Relaxed structures: Ba2CaCu2Tl2O8

A uniaxial stress strained Ba2CaCu2Tl2O8 along [100]. Positive strain is tensile. The atoms and the rest of the lattice relaxed, so that the only stress is the imposed one.

Ba2CaCu2Tl2O8 (I4/mmm), relaxed in r2SCAN (VASP):
{"group": "I4/mmm", "cell": {"a": 3.845, "c": 30.004}, "sites": [["Ba", "4e", 0, 0, 0.1169], ["Ca", "2a", 0, 0, 0], ["Cu", "4e", 0, 0, 0.4496], ["O", "4e", 0, 0, 0.2193], ["O", "4e", 0, 0, 0.3548], ["O", "8g", 0, 0.5, 0.0519], ["Tl", "4e", 0, 0, 0.2879]]}

Ba2CaCu2Tl2O8 (I4/mmm), relaxed in PBEsol (VASP):
{"group": "I4/mmm", "cell": {"a": 3.822, "c": 29.728}, "sites": [["Ba", "4e", 0, 0, 0.117], ["Ca", "2a", 0, 0, 0], ["Cu", "4e", 0, 0, 0.4493], ["O", "4e", 0, 0, 0.2188], ["O", "4e", 0, 0, 0.3559], ["O", "8g", 0, 0.5, 0.0522], ["Tl", "4e", 0, 0, 0.2882]]}

Ba2CaCu2Tl2O8 (I4/mmm), +0.8% uniaxial strain along [100], relaxed in r2SCAN (VASP):
{"group": "Immm", "cell": {"a": 3.835, "b": 3.877, "c": 29.939}, "sites": [["Ba", "4i", 0, 0, 0.1169], ["Ca", "2a", 0, 0, 0], ["Cu", "4i", 0, 0, 0.4495], ["O", "4i", 0, 0, 0.2193], ["O", "4i", 0, 0, 0.3548], ["O", "4j", 0, 0.5, 0.052], ["O", "4j", 0, 0.5, 0.448], ["Tl", "4i", 0, 0, 0.2879]]}

Ba2CaCu2Tl2O8 (I4/mmm), +0.8% uniaxial strain along [100], relaxed in PBEsol (VASP):
{"group": "Immm", "cell": {"a": 3.811, "b": 3.852, "c": 29.661}, "sites": [["Ba", "4i", 0, 0, 0.117], ["Ca", "2a", 0, 0, 0], ["Cu", "4i", 0, 0, 0.4492], ["O", "4i", 0, 0, 0.2188], ["O", "4i", 0, 0, 0.3559], ["O", "4j", 0, 0.5, 0.0523], ["O", "4j", 0, 0.5, 0.4478], ["Tl", "4i", 0, 0, 0.2882]]}

Ba2CaCu2Tl2O8 (I4/mmm), +1.6% uniaxial strain along [100], relaxed in r2SCAN (VASP):
{"group": "Immm", "cell": {"a": 3.825, "b": 3.908, "c": 29.877}, "sites": [["Ba", "4i", 0, 0, 0.1169], ["Ca", "2a", 0, 0, 0], ["Cu", "4i", 0, 0, 0.4494], ["O", "4i", 0, 0, 0.2192], ["O", "4i", 0, 0, 0.3549], ["O", "4j", 0, 0.5, 0.0521], ["O", "4j", 0, 0.5, 0.4479], ["Tl", "4i", 0, 0, 0.2879]]}

Ba2CaCu2Tl2O8 (I4/mmm), +1.6% uniaxial strain along [100], relaxed in PBEsol (VASP):
{"group": "Immm", "cell": {"a": 3.801, "b": 3.883, "c": 29.595}, "sites": [["Ba", "4i", 0, 0, 0.117], ["Ca", "2a", 0, 0, 0], ["Cu", "4i", 0, 0, 0.4491], ["O", "4i", 0, 0, 0.2187], ["O", "4i", 0, 0, 0.356], ["O", "4j", 0, 0.5, 0.0524], ["O", "4j", 0, 0.5, 0.4477], ["Tl", "4i", 0, 0, 0.2882]]}

Ba2CaCu2Tl2O8 (I4/mmm), +2.4% uniaxial strain along [100], relaxed in r2SCAN (VASP):
{"group": "Immm", "cell": {"a": 3.816, "b": 3.939, "c": 29.815}, "sites": [["Ba", "4i", 0, 0, 0.1169], ["Ca", "2a", 0, 0, 0], ["Cu", "4i", 0, 0, 0.4493], ["O", "4i", 0, 0, 0.2192], ["O", "4i", 0, 0, 0.3549], ["O", "4j", 0, 0.5, 0.0522], ["O", "4j", 0, 0.5, 0.4479], ["Tl", "4i", 0, 0, 0.2878]]}

Ba2CaCu2Tl2O8 (I4/mmm), +2.4% uniaxial strain along [100], relaxed in PBEsol (VASP):
{"group": "Immm", "cell": {"a": 3.792, "b": 3.913, "c": 29.529}, "sites": [["Ba", "4i", 0, 0, 0.1171], ["Ca", "2a", 0, 0, 0], ["Cu", "4i", 0, 0, 0.449], ["O", "4i", 0, 0, 0.2186], ["O", "4i", 0, 0, 0.356], ["O", "4j", 0, 0.5, 0.0526], ["O", "4j", 0, 0.5, 0.4477], ["Tl", "4i", 0, 0, 0.2882]]}

Ba2CaCu2Tl2O8 (I4/mmm), +2.4% uniaxial strain along [100], other dimensions held, relaxed in r2SCAN (VASP):
{"group": "Immm", "cell": {"a": 3.846, "b": 3.939, "c": 30.001}, "sites": [["Ba", "4i", 0, 0, 0.1165], ["Ca", "2a", 0, 0, 0], ["Cu", "4i", 0, 0, 0.4494], ["O", "4i", 0, 0, 0.2195], ["O", "4i", 0, 0, 0.3544], ["O", "4j", 0, 0.5, 0.0522], ["O", "4j", 0, 0.5, 0.4479], ["Tl", "4i", 0, 0, 0.2877]]}

Ba2CaCu2Tl2O8 (I4/mmm), +2.4% uniaxial strain along [100], other dimensions held, relaxed in PBEsol (VASP):
{"group": "Immm", "cell": {"a": 3.822, "b": 3.913, "c": 29.728}, "sites": [["Ba", "4i", 0, 0, 0.1167], ["Ca", "2a", 0, 0, 0], ["Cu", "4i", 0, 0, 0.4492], ["O", "4i", 0, 0, 0.219], ["O", "4i", 0, 0, 0.3555], ["O", "4j", 0, 0.5, 0.0525], ["O", "4j", 0, 0.5, 0.4477], ["Tl", "4i", 0, 0, 0.2881]]}
